Relaxed structures: Sr2FeNiO6

One point defect at a time was put into Sr2FeNiO6: O vacancy; Fe vacancy; Ni vacancy. The perfect cell has 40 atoms. Its lattice was held, and the atoms relaxed.

A neutral O vacancy in Sr2FeNiO6 (Fm-3m), 40-atom cell, spin-polarized, relaxed in r2SCAN:
{"group": "P4mm", "cell": {"a": 7.594, "c": 7.594}, "sites": [["Fe", "1a", 0, 0, 0.5019], ["Fe", "1b", 0.5, 0.5, 0.5147], ["Fe", "2c", 0, 0.5, 0.0016], ["Ni", "1a", 0, 0, 0.9994], ["Ni", "1b", 0.5, 0.5, 0.9851], ["Ni", "2c", 0, 0.5, 0.4974], ["O", "1a", 0, 0, 0.2526], ["O", "1a", 0, 0, 0.748], ["O", "1b", 0.5, 0.5, 0.7466], ["O", "2c", 0, 0.5, 0.2438], ["O", "2c", 0, 0.5, 0.7562], ["O", "4e", 0, 0.2461, 0.5024], ["O", "4e", 0, 0.2538, 0.9973], ["O", "4f", 0.2557, 0.5, 0.0179], ["O", "4f", 0.2618, 0.5, 0.4826], ["Sr", "4d", 0.2417, 0.2417, 0.2496], ["Sr", "4d", 0.2452, 0.2452, 0.7506]]}

A neutral O vacancy in Sr2FeNiO6 (Fm-3m), 40-atom cell, spin-polarized, relaxed in PBEsol:
{"group": "P4mm", "cell": {"a": 7.544, "c": 7.544}, "sites": [["Fe", "1a", 0, 0, 0.5023], ["Fe", "1b", 0.5, 0.5, 0.5123], ["Fe", "2c", 0, 0.5, 0.0017], ["Ni", "1a", 0, 0, 0.9995], ["Ni", "1b", 0.5, 0.5, 0.9908], ["Ni", "2c", 0, 0.5, 0.4972], ["O", "1a", 0, 0, 0.2524], ["O", "1a", 0, 0, 0.7483], ["O", "1b", 0.5, 0.5, 0.745], ["O", "2c", 0, 0.5, 0.2468], ["O", "2c", 0, 0.5, 0.7538], ["O", "4e", 0, 0.2477, 0.5033], ["O", "4e", 0, 0.2527, 0.9967], ["O", "4f", 0.2539, 0.5, 0.0185], ["O", "4f", 0.2584, 0.5, 0.481], ["Sr", "4d", 0.2424, 0.2424, 0.249], ["Sr", "4d", 0.2466, 0.2466, 0.7511]]}

A neutral Fe vacancy in Sr2FeNiO6 (Fm-3m), 40-atom cell, spin-polarized, relaxed in r2SCAN:
{"group": "Pm-3m", "cell": {"a": 7.594}, "sites": [["Fe", "3d", 0, 0, 0.5], ["Ni", "1a", 0, 0, 0], ["Ni", "3c", 0, 0.5, 0.5], ["O", "6e", 0, 0, 0.2529], ["O", "6f", 0.2298, 0.5, 0.5], ["O", "12h", 0, 0.245, 0.5], ["Sr", "8g", 0.2518, 0.2518, 0.2518]]}

A neutral Fe vacancy in Sr2FeNiO6 (Fm-3m), 40-atom cell, spin-polarized, relaxed in PBEsol:
{"group": "Pm-3m", "cell": {"a": 7.544}, "sites": [["Fe", "3d", 0, 0, 0.5], ["Ni", "1a", 0, 0, 0], ["Ni", "3c", 0, 0.5, 0.5], ["O", "6e", 0, 0, 0.2521], ["O", "6f", 0.2333, 0.5, 0.5], ["O", "12h", 0, 0.2454, 0.5], ["Sr", "8g", 0.2538, 0.2538, 0.2538]]}

A neutral Ni vacancy in Sr2FeNiO6 (Fm-3m), 40-atom cell, spin-polarized, relaxed in r2SCAN:
{"group": "Pm-3m", "cell": {"a": 7.594}, "sites": [["Fe", "1b", 0.5, 0.5, 0.5], ["Fe", "3d", 0, 0, 0.5], ["Ni", "3c", 0, 0.5, 0.5], ["O", "6e", 0, 0, 0.2676], ["O", "6f", 0.2526, 0.5, 0.5], ["O", "12h", 0, 0.2492, 0.5], ["Sr", "8g", 0.2446, 0.2446, 0.2446]]}

A neutral Ni vacancy in Sr2FeNiO6 (Fm-3m), 40-atom cell, spin-polarized, relaxed in PBEsol:
{"group": "Pm-3m", "cell": {"a": 7.544}, "sites": [["Fe", "1b", 0.5, 0.5, 0.5], ["Fe", "3d", 0, 0, 0.5], ["Ni", "3c", 0, 0.5, 0.5], ["O", "6e", 0, 0, 0.2668], ["O", "6f", 0.2524, 0.5, 0.5], ["O", "12h", 0, 0.25, 0.5], ["Sr", "8g", 0.2441, 0.2441, 0.2441]]}
